Relaxed structures: YTeF

Films of YTeF with (11-20) faces were cut to different thicknesses. Each has the bulk's composition, and bare surfaces. Indices refer to the conventional cell of the ordered crystal (R-3m). The in-plane lattice was held at the bulk's, and all atoms relaxed.

The (11-20) surface of YTeF (R-3m), 4.1 Å film, relaxed in PBEsol (Quantum ESPRESSO):
12
Lattice="10.0599 0.0002 0 -1.6659 6.8919 0 0 0 15.0462" pbc="T T F"
Te 7.907 0.946 6.255
F 4.382 1.913 6.307
F 4.012 4.979 6.307
Te 0.487 5.946 6.255
Y -0.833 3.446 7.054
Y 5.03 0 7.215
Y 4.197 3.446 7.832
Y 0 0 7.992
F 4.845 1.533 8.74
F 3.549 5.359 8.74
Te 1.32 2.5 8.791
Te 7.074 4.392 8.791

The (11-20) surface of YTeF (R-3m), 6.1 Å film, relaxed in PBEsol (Quantum ESPRESSO):
18
Lattice="10.0599 0.0002 0 -1.6659 6.8919 0 0 0 17.0923" pbc="T T F"
Te 8.109 0.765 6.119
Te 0.285 6.128 6.119
Y -0.833 3.446 6.503
Y 5.03 0 6.778
F 4.219 2.013 6.906
F 4.175 4.879 6.906
Y 0 0 8.546
F 5.841 0.904 8.546
Te 1.172 2.752 8.546
Y 4.197 3.446 8.546
Te 7.222 4.14 8.546
F 2.553 5.988 8.546
F 4.219 2.013 10.186
F 4.175 4.879 10.186
Y 5.03 0 10.315
Y -0.833 3.446 10.589
Te 8.109 0.765 10.974
Te 0.285 6.128 10.974

The (11-20) surface of YTeF (R-3m), 8.2 Å film, relaxed in PBEsol (Quantum ESPRESSO):
24
Lattice="10.0599 0.0002 0 -1.6659 6.8919 0 0 0 19.1385" pbc="T T F"
Te 7.977 0.788 6.156
Te 0.417 6.104 6.156
Y -0.833 3.446 6.536
F 4.26 2.027 6.742
F 4.134 4.865 6.742
Y 5.03 0 7.015
Y 0 0 8.254
Y 4.197 3.446 8.381
Te 1.137 2.758 8.547
Te 7.257 4.134 8.547
F 5.367 1.19 8.809
F 3.027 5.702 8.809
F 3.86 2.256 10.33
F 4.534 4.636 10.33
Te 8.09 0.688 10.592
Te 0.304 6.204 10.592
Y 5.03 0 10.758
Y -0.833 3.446 10.885
Y 4.197 3.446 12.123
F 4.967 1.419 12.397
F 3.427 5.473 12.397
Y 0 0 12.603
Te 1.25 2.658 12.982
Te 7.144 4.234 12.982
